Relaxed structures: In4Al3PAs6

One point defect at a time was put into In4Al3PAs6: Al-on-As antisite (site 3 of 6); As vacancy (site 4 of 6); In interstitial. The perfect cell has 42 atoms. Its lattice was held, and the atoms relaxed.

A neutral Al-on-As antisite (site 3 of 6) in In4Al3PAs6 (R3m), 42-atom cell, spin-polarized, relaxed in r2SCAN:
42
Lattice="0.0004 7.2091 -0.0001 -6.2434 3.6042 0.0001 -2.0816 1.2011 23.878" pbc="T T T"
In -6.244 3.605 2.437
In -2.079 3.604 2.45
In -4.162 7.213 2.437
As -2.08 1.2 3.41
As -4.164 4.81 3.401
As -6.242 8.413 3.41
Al -2.08 1.203 5.841
Al -4.163 4.811 5.829
Al -6.242 8.414 5.841
As -4.161 2.411 6.555
As -6.24 6.01 6.562
As -2.084 6.008 6.563
In -4.161 2.432 9.184
In -6.216 6.004 9.196
In -2.109 6.002 9.197
As -2.06 3.597 10.161
As -4.162 7.248 10.172
As -6.264 10.806 10.156
In -6.19 3.613 12.761
In -2.136 3.61 12.766
In -4.166 7.151 12.783
As -2.065 1.198 13.823
As -6.261 8.413 13.823
Al -4.162 4.812 14.01
Al -6.246 8.409 16.319
Al -2.079 8.408 16.319
Al -4.162 4.798 16.481
As -6.271 6.022 17.104
As -2.054 6.021 17.105
As -4.162 9.573 17.104
In -6.272 6.022 19.732
In -2.053 6.022 19.733
In -4.162 9.575 19.732
As -6.222 3.615 20.694
As -2.104 3.615 20.695
As -4.163 7.181 20.697
Al -6.239 3.605 23.124
Al -2.086 3.605 23.124
Al -4.163 7.202 23.125
P -4.162 4.804 23.779
P -6.244 8.41 23.763
P -2.081 8.409 23.763

A neutral Al-on-As antisite (site 3 of 6) in In4Al3PAs6 (R3m), 42-atom cell, spin-polarized, relaxed in PBEsol (doubtful: it relaxed to a cell whose proportions differ from the given one's by over 8%):
42
Lattice="-0.0011 7.1924 0.0002 -6.2283 3.5972 -0.0002 -2.0747 1.1999 23.7966" pbc="T T T"
In -2.075 3.595 2.437
In -4.153 7.196 2.422
In -6.232 10.788 2.422
As -4.155 4.797 3.382
As -6.226 8.393 3.392
As -2.077 8.389 3.393
Al -4.155 4.797 5.811
Al -6.228 8.392 5.824
Al -2.077 8.391 5.824
As -4.152 2.403 6.534
As -6.226 5.994 6.54
As -2.081 5.991 6.534
In -4.158 2.43 9.157
In -6.203 5.98 9.165
In -2.108 5.983 9.157
As -2.056 3.585 10.124
As -4.155 7.227 10.132
As -6.259 10.775 10.131
In -6.169 3.618 12.73
In -2.128 3.625 12.721
In -4.142 7.133 12.731
As -2.07 1.207 13.767
As -6.234 8.385 13.767
Al -4.156 4.799 13.976
Al -2.074 1.201 16.26
Al -6.228 8.392 16.26
Al -4.148 4.795 16.446
As -6.256 6.012 17.048
As -2.044 6.013 17.048
As -4.152 9.555 17.048
In -6.259 6.013 19.667
In -2.042 6.013 19.667
In -4.151 9.553 19.667
As -6.2 3.612 20.625
As -2.1 3.612 20.624
As -4.151 7.164 20.625
Al -6.221 3.601 23.055
Al -2.079 3.6 23.055
Al -4.151 7.188 23.055
P -2.074 1.199 23.676
P -4.15 4.796 23.695
P -6.227 8.393 23.676

A neutral As vacancy (site 4 of 6) in In4Al3PAs6 (R3m), 42-atom cell, relaxed in r2SCAN:
41
Lattice="0.0004 7.2091 -0.0001 -6.2434 3.6042 0.0001 -2.0816 1.2011 23.878" pbc="T T T"
In -2.111 3.622 2.514
In -4.189 7.233 2.485
In -6.278 10.824 2.485
As -4.214 4.836 3.479
As -6.266 8.427 3.502
As -2.107 8.421 3.502
Al -4.241 4.851 5.945
Al -2.125 1.248 5.976
Al -6.306 8.424 5.976
As -4.205 2.457 6.679
As -2.149 6.017 6.68
As -6.332 6.058 6.82
In -3.974 2.796 9.347
In -2.328 5.647 9.347
In -6.595 6.21 9.59
As -4.202 7.386 10.157
As -6.417 10.759 10.157
In -1.902 3.501 12.647
In -4.065 7.175 12.757
In -6.165 10.746 12.757
As -4.02 4.723 13.652
As -1.986 1.149 13.769
As -6.15 8.354 13.769
Al -2.02 1.188 16.225
Al -4.076 4.756 16.152
Al -6.201 8.364 16.225
As -6.164 5.961 16.96
As -2.031 5.982 16.967
As -4.115 9.581 16.967
In -4.139 2.393 19.636
In -6.206 5.985 19.63
In -2.061 5.992 19.636
As -2.052 3.587 20.627
As -4.14 7.199 20.635
As -6.224 10.798 20.635
Al -6.242 3.605 23.101
Al -2.081 3.604 23.098
Al -4.162 7.207 23.101
P -4.166 4.807 23.791
P -6.245 8.414 23.775
P -2.086 8.41 23.775

A neutral As vacancy (site 4 of 6) in In4Al3PAs6 (R3m), 42-atom cell, relaxed in PBEsol (doubtful: it relaxed to a cell whose proportions differ from the given one's by over 8%):
41
Lattice="-0.0011 7.1924 0.0002 -6.2283 3.5972 -0.0002 -2.0747 1.1999 23.7966" pbc="T T T"
In -2.081 3.599 2.515
In -4.159 7.202 2.478
In -6.24 10.791 2.478
As -4.178 4.81 3.478
As -6.224 8.401 3.498
As -2.082 8.383 3.499
Al -4.19 4.817 5.948
Al -2.087 1.22 5.976
Al -6.252 8.392 5.976
As -4.152 2.434 6.701
As -2.107 5.977 6.701
As -6.278 6.024 6.789
In -3.896 2.743 9.38
In -2.247 5.603 9.381
In -6.578 6.197 9.523
As -4.177 7.323 10.108
As -6.352 10.747 10.108
In -1.973 3.538 12.518
In -4.1 7.177 12.706
In -6.188 10.752 12.706
As -4.052 4.738 13.608
As -2.024 1.196 13.681
As -6.2 8.35 13.681
Al -2.05 1.216 16.145
Al -4.097 4.764 16.098
Al -6.23 8.362 16.145
As -6.181 5.968 16.895
As -2.057 5.996 16.898
As -4.145 9.574 16.898
In -6.205 5.982 19.556
In -2.067 5.991 19.56
In -4.145 9.585 19.56
As -2.06 3.588 20.548
As -4.141 7.188 20.563
As -6.218 10.783 20.563
Al -6.222 3.598 23.032
Al -2.074 3.597 23.024
Al -4.149 7.19 23.032
P -4.149 4.795 23.719
P -6.226 8.393 23.697
P -2.075 8.39 23.697

A neutral In interstitial in In4Al3PAs6 (R3m), 42-atom cell, relaxed in r2SCAN:
43
Lattice="0.0004 7.2091 -0.0001 -6.2434 3.6042 0.0001 -2.0816 1.2011 23.878" pbc="T T T"
In -4.517 7.003 2.245
In -0.29 7.015 2.447
In -2.397 3.445 2.45
As -2.491 8.169 3.3
As -4.46 4.714 3.511
As -6.47 8.201 3.511
In -6.668 5.776 5.326
Al -2.716 8.036 5.752
Al -3.616 5.022 5.851
Al -5.776 8.758 5.854
As -3.86 2.776 6.713
As -1.597 6.074 6.713
As -4.906 6.768 7.032
In -3.991 2.485 9.359
In -6.07 6.119 9.368
In -1.927 6.127 9.355
As -6.074 3.701 10.296
As -1.923 3.714 10.298
As -3.989 7.313 10.383
In -6.148 3.656 12.92
In -1.995 3.657 12.922
In -4.046 7.275 12.986
As -1.969 1.264 13.915
As -4.079 4.851 13.9
As -6.166 8.459 13.889
Al -2.059 1.214 16.344
Al -4.151 4.811 16.333
Al -6.237 8.419 16.323
As -4.163 9.609 17.045
As -6.234 6.015 17.065
As -2.078 6.01 17.056
In -2.185 5.942 19.683
In -6.35 5.953 19.689
In -4.284 9.542 19.667
As -2.216 3.527 20.634
As -6.358 10.754 20.648
As -4.268 7.14 20.652
Al -2.282 3.489 23.057
Al -4.331 7.099 23.077
Al -6.423 10.72 23.074
P -6.452 8.288 23.618
P -4.348 4.702 23.758
P -2.262 8.301 23.758

A neutral In interstitial in In4Al3PAs6 (R3m), 42-atom cell, relaxed in PBEsol:
43
Lattice="-0.0011 7.1924 0.0002 -6.2283 3.5972 -0.0002 -2.0747 1.1999 23.7966" pbc="T T T"
In -4.506 6.99 2.228
In -2.385 3.432 2.443
In -0.293 7.006 2.439
As -2.482 8.153 3.296
As -4.445 4.705 3.482
As -6.453 8.187 3.483
In -6.635 5.764 5.299
Al -2.739 8.003 5.742
Al -3.584 5.044 5.803
Al -5.729 8.751 5.807
As -3.812 2.799 6.682
As -1.554 6.083 6.689
As -4.853 6.784 7.04
In -4.005 2.461 9.307
In -6.092 6.083 9.319
In -1.951 6.1 9.311
As -6.081 3.674 10.251
As -1.947 3.694 10.253
As -4.013 7.279 10.331
In -6.134 3.647 12.871
In -1.99 3.645 12.872
In -4.037 7.257 12.934
As -4.069 4.839 13.845
As -6.151 8.438 13.836
As -1.964 1.259 13.864
Al -2.057 1.209 16.298
Al -4.144 4.798 16.284
Al -6.227 8.398 16.273
As -6.221 6.002 17.014
As -2.077 5.995 17.005
As -4.157 9.586 16.992
In -6.331 5.944 19.633
In -2.176 5.929 19.627
In -4.271 9.522 19.609
As -2.208 3.521 20.576
As -4.252 7.128 20.592
As -6.338 10.735 20.588
Al -2.277 3.482 23.006
Al -4.317 7.086 23.022
Al -6.405 10.7 23.019
P -6.432 8.274 23.531
P -4.335 4.695 23.684
P -2.254 8.285 23.683
